Hexagonal Rh2Ge from first principles

This crystal was modelled from Pd2Ge (P-62m) by replacing Pd by Rh.

Structure relaxed by r2SCAN in our DFT code. Also run on that structure: the hybrid HSE06 (our DFT code). Relaxed separately: PBEsol (our DFT code) and the machine-learned potential PET-OMAD-S.

Computing times, on virtual CPUs of a shared AMD EPYC server
Method | k-points | One run
r2SCAN (our DFT code) | 5×5×9 | 52 s on 1 CPU
r2SCAN (VASP) | 5×5×9 | not given
PBEsol (our DFT code) | 5×5×9 | 32 s on 1 CPU
rSCAN (VASP) | 5×5×9 | not given
OFR2 (VASP) | 5×5×9 | not given
HSE06 (our DFT code) | 5×5×9 | 91 s on 6 CPUs
HISS (our DFT code) | 5×5×9 | 87 s on 6 CPUs
PET-OMAD-S | n/a | under 1 s on 1 CPU
One run is the wall time to compute the 9-atom cell from scratch, at fixed geometry with those k-points, plus any analysis of its bands, orbitals and charges, which differs between methods.

HSE06 tends to make a metal's bands too wide and its moments too large, so a GGA is often nearer to measurement. The density of states is a broadened average over interpolated bands, and can be 20% or more from the value at the Fermi level itself.

The crystal is hexagonal (P-62m). Its primitive cell in JSON:
{"lattice_angstrom": [[6.2744, 0.0, 0.0], [-3.1372, 5.4338, 0.0], [0.0, 0.0, 3.7868]], "species": ["Ge", "Ge", "Ge", "Rh", "Rh", "Rh", "Rh", "Rh", "Rh"], "fractional": [[0.0, 0.0, 0.0], [0.6667, 0.3333, 0.5], [0.3333, 0.6667, 0.5], [0.0, 0.5972, 0.0], [0.5972, 0.0, 0.0], [0.4028, 0.4028, 0.0], [0.0, 0.2569, 0.5], [0.2569, 0.0, 0.5], [0.7431, 0.7431, 0.5]]}

At 0 K, PBEsol finds it unstable, with imaginary vibration at the zone centre (down to 32i cm⁻¹).

Formation energy (eV/atom): r2SCAN gives −0.374, PBEsol gives −0.379, PET-OMAD-S gives −0.403
Volume per atom (Å³): r2SCAN gives 14.34, PBEsol gives 14.14, PET-OMAD-S gives 14.07
Bulk modulus (GPa): PBEsol gives 225, PET-OMAD-S gives 219
Density of states at E_F (states/eV per atom): r2SCAN gives 0.81, HSE06 gives 0.55, PBEsol gives 0.86
Highest phonon at Γ (cm⁻¹): PBEsol gives 295, PET-OMAD-S gives 293

It has no band gap in r2SCAN, and the states at the Fermi level are mainly Rh d. It has none in HSE06 or HISS either.